Relaxed structures: BiSb3SeTe5

Biaxial strain was applied to BiSb3SeTe5 in the (001) plane. Positive strain is tensile. Indices refer to the conventional cell of the ordered crystal (Cm). On the hexagonal axes of the simpler crystal in which Sb and Bi aren't told apart, (001) is of the type {0001}. The atoms and the rest of the lattice relaxed, so that the only stress is the imposed one.

BiSb3SeTe5 (started in Cm), relaxed in rev-vdW-DF2 (VASP) (doubtful: it relaxed to a cell whose proportions differ from the given one's by over 8%):
{"group": "R3m", "cell": {"a": 4.298, "c": 60.414}, "sites": [["Bi", "3a", 0, 0, 0.8], ["Sb", "3a", 0, 0, 0.2011], ["Sb", "3a", 0, 0, 0.3039], ["Sb", "3a", 0, 0, 0.6953], ["Se", "3a", 0, 0, 0.9996], ["Te", "3a", 0, 0, 0.1034], ["Te", "3a", 0, 0, 0.3905], ["Te", "3a", 0, 0, 0.5014], ["Te", "3a", 0, 0, 0.6087], ["Te", "3a", 0, 0, 0.8962]]}

BiSb3SeTe5 (Cm), -1% biaxial strain in the (001) plane, relaxed in r2SCAN+D3(BJ) (VASP):
{"group": "Cm", "cell": {"a": 7.312, "b": 4.222, "c": 20.86, "beta": 96.72}, "sites": [["Bi", "2a", 0.3007, 0.5, 0.4021], ["Sb", "2a", 0.1947, 0.5, 0.0839], ["Sb", "2a", 0.2002, 0, 0.6007], ["Sb", "2a", 0.3046, 0, 0.9137], ["Se", "2a", 0.4996, 0.5, 0.9987], ["Te", "2a", 0.0014, 0.5, 0.5044], ["Te", "2a", 0.105, 0, 0.3152], ["Te", "2a", 0.1102, 0.5, 0.8306], ["Te", "2a", 0.3891, 0, 0.167], ["Te", "2a", 0.3945, 0.5, 0.6835]]}

BiSb3SeTe5 (Cm), -1% biaxial strain in the (001) plane, relaxed in rev-vdW-DF2 (VASP) (doubtful: it relaxed to a cell whose proportions differ from the given one's by over 8%):
{"group": "Cm", "cell": {"a": 7.366, "b": 4.258, "c": 20.526, "beta": 96.92}, "sites": [["Bi", "2a", 0.2999, 0.5, 0.4001], ["Sb", "2a", 0.1954, 0.5, 0.0857], ["Sb", "2a", 0.201, 0, 0.6028], ["Sb", "2a", 0.3039, 0, 0.9119], ["Se", "2a", 0.4996, 0.5, 0.9987], ["Te", "2a", 0.0014, 0.5, 0.5042], ["Te", "2a", 0.1034, 0, 0.3107], ["Te", "2a", 0.1086, 0.5, 0.8263], ["Te", "2a", 0.3906, 0, 0.1713], ["Te", "2a", 0.3962, 0.5, 0.6882]]}

BiSb3SeTe5 (Cm), -2% biaxial strain in the (001) plane, relaxed in r2SCAN+D3(BJ) (VASP):
{"group": "Cm", "cell": {"a": 7.238, "b": 4.18, "c": 21.076, "beta": 96.59}, "sites": [["Bi", "2a", 0.1994, 0, 0.5977], ["Sb", "2a", 0.1953, 0.5, 0.0863], ["Sb", "2a", 0.3, 0.5, 0.3995], ["Sb", "2a", 0.3051, 0, 0.916], ["Se", "2a", 0.0003, 0, 0.0013], ["Te", "2a", 0.1056, 0, 0.3167], ["Te", "2a", 0.1108, 0.5, 0.833], ["Te", "2a", 0.3897, 0, 0.1694], ["Te", "2a", 0.3951, 0.5, 0.6845], ["Te", "2a", 0.4987, 0, 0.4956]]}

BiSb3SeTe5 (Cm), -2% biaxial strain in the (001) plane, relaxed in rev-vdW-DF2 (VASP) (doubtful: it relaxed to a cell whose proportions differ from the given one's by over 8%):
{"group": "Cm", "cell": {"a": 7.291, "b": 4.215, "c": 20.754, "beta": 96.78}, "sites": [["Bi", "2a", 0.2001, 0, 0.5997], ["Sb", "2a", 0.196, 0.5, 0.088], ["Sb", "2a", 0.2992, 0.5, 0.3975], ["Sb", "2a", 0.3046, 0, 0.9143], ["Se", "2a", 0.0003, 0, 0.0012], ["Te", "2a", 0.1039, 0, 0.3122], ["Te", "2a", 0.1093, 0.5, 0.8289], ["Te", "2a", 0.3913, 0, 0.1735], ["Te", "2a", 0.3966, 0.5, 0.689], ["Te", "2a", 0.4986, 0, 0.4957]]}

BiSb3SeTe5 (Cm), -3% biaxial strain in the (001) plane, relaxed in r2SCAN+D3(BJ) (VASP):
{"group": "Cm", "cell": {"a": 7.164, "b": 4.137, "c": 21.288, "beta": 96.46}, "sites": [["Bi", "2a", 0.3006, 0.5, 0.4025], ["Sb", "2a", 0.1948, 0.5, 0.084], ["Sb", "2a", 0.2001, 0, 0.6003], ["Sb", "2a", 0.3046, 0, 0.9137], ["Se", "2a", 0.4997, 0.5, 0.9988], ["Te", "2a", 0.0014, 0.5, 0.5044], ["Te", "2a", 0.1049, 0, 0.3156], ["Te", "2a", 0.1102, 0.5, 0.8307], ["Te", "2a", 0.3892, 0, 0.167], ["Te", "2a", 0.3944, 0.5, 0.6831]]}

BiSb3SeTe5 (Cm), -3% biaxial strain in the (001) plane, relaxed in rev-vdW-DF2 (VASP) (doubtful: it relaxed to a cell whose proportions differ from the given one's by over 8%):
{"group": "Cm", "cell": {"a": 7.217, "b": 4.172, "c": 20.98, "beta": 96.64}, "sites": [["Bi", "2a", 0.2, 0, 0.5995], ["Sb", "2a", 0.196, 0.5, 0.0879], ["Sb", "2a", 0.2992, 0.5, 0.3978], ["Sb", "2a", 0.3046, 0, 0.9143], ["Se", "2a", 0.0003, 0, 0.0012], ["Te", "2a", 0.104, 0, 0.3126], ["Te", "2a", 0.1094, 0.5, 0.8289], ["Te", "2a", 0.3913, 0, 0.1733], ["Te", "2a", 0.3965, 0.5, 0.6887], ["Te", "2a", 0.4986, 0, 0.4958]]}

BiSb3SeTe5 (Cm), -3% biaxial strain in the (001) plane, other dimensions held, relaxed in r2SCAN+D3(BJ) (VASP):
{"group": "Cm", "cell": {"a": 7.164, "b": 4.137, "c": 20.627, "beta": 96.63}, "sites": [["Bi", "2a", 0.3001, 0.5, 0.4005], ["Sb", "2a", 0.1951, 0.5, 0.0855], ["Sb", "2a", 0.2006, 0, 0.6022], ["Sb", "2a", 0.3043, 0, 0.9125], ["Se", "2a", 0.4997, 0.5, 0.9988], ["Te", "2a", 0.0014, 0.5, 0.5044], ["Te", "2a", 0.1038, 0, 0.3112], ["Te", "2a", 0.1093, 0.5, 0.8273], ["Te", "2a", 0.3901, 0, 0.1705], ["Te", "2a", 0.3956, 0.5, 0.6872]]}

BiSb3SeTe5 (Cm), -3% biaxial strain in the (001) plane, other dimensions held, relaxed in rev-vdW-DF2 (VASP) (doubtful: it relaxed to a cell whose proportions differ from the given one's by over 8%):
{"group": "Cm", "cell": {"a": 7.217, "b": 4.172, "c": 20.267, "beta": 96.82}, "sites": [["Bi", "2a", 0.2995, 0.5, 0.3987], ["Sb", "2a", 0.1957, 0.5, 0.087], ["Sb", "2a", 0.2013, 0, 0.6041], ["Sb", "2a", 0.3037, 0, 0.9109], ["Se", "2a", 0.4997, 0.5, 0.9988], ["Te", "2a", 0.0014, 0.5, 0.5042], ["Te", "2a", 0.1023, 0, 0.3068], ["Te", "2a", 0.1078, 0.5, 0.8232], ["Te", "2a", 0.3915, 0, 0.1746], ["Te", "2a", 0.3971, 0.5, 0.6916]]}
